Relaxed structures: LaIBr

The Br and I atoms of LaIBr were arranged in different patterns on the sites that they share. All patterns used one cell of 12 atoms with 8 of these sites, and the atoms and the lattice relaxed.

LaIBr (P63mc), relaxed in PBE+D3(BJ) (Quantum ESPRESSO):
{"group": "P6_3mc", "cell": {"a": 4.169, "c": 14.311}, "sites": [["Br", "2b", "1/3", "2/3", 0.1371], ["I", "2b", "1/3", "2/3", 0.857], ["La", "2a", 0, 0, 0.006]]}

LaIBr (P-3m1), P-3m1 order with 10% unlike pairs, relaxed in PBE+D3(BJ) (Quantum ESPRESSO):
{"group": "P-3m1", "cell": {"a": 4.17, "c": 14.283}, "sites": [["Br", "2d", "1/3", "2/3", 0.396], ["I", "2d", "1/3", "2/3", 0.1155], ["La", "2c", 0, 0, 0.2649]]}
